Computed properties of ZrTi3Se5Te3 (P3m1)

ZrTi3Se5Te3 was modelled from ZrPt3Se5Te3 (P3m1; itself made from PtSe2 by substitution) by replacing Pt by Ti.

The geometry is from rev-vdW-DF2 (VASP, 450 eV cutoff) under symmetry constraints.

Computing times, on virtual CPUs of a shared server
Method | k-points | One run
rev-vdW-DF2 (VASP) | 10×10×2 | 6.1 min on 16 CPUs
One run is the wall time to compute the 12-atom cell from scratch, at fixed geometry with those k-points, plus any analysis of its bands, orbitals and charges, which differs between methods.

The cell's proportions changed by 25% as it relaxed. The density of states is a broadened average over interpolated bands, and can be 20% or more from the value at the Fermi level itself. A review of the runs doubts the density of states, as the average over energy may be far from the value at the Fermi level itself, and can even change the other way.

The crystal is trigonal (P3m1). Its primitive cell in extended XYZ format, in Å:
12
Lattice="-1.833 3.1748 0 -1.833 -3.1748 0 0 0 24.9701" pbc="T T T"
Se -1.833 1.058 4.695
Se -1.833 -1.058 1.807
Se -1.833 -1.058 7.675
Se -1.833 -1.058 13.938
Se -1.833 1.058 23.489
Zr 0 0 0.168
Te -1.833 1.058 10.696
Te -1.833 1.058 16.957
Te -1.833 -1.058 20.485
Ti 0 0 6.182
Ti 0 0 12.52
Ti 0 0 18.724

Method | Formation energy (eV/atom) | Volume per atom (Å³) | Density of states within 0.4 eV of E_F (states/eV per atom)
rev-vdW-DF2 | −1.035 | 24.22 | 0.40

It has no band gap in rev-vdW-DF2, and the states at the Fermi level are mainly Ti d.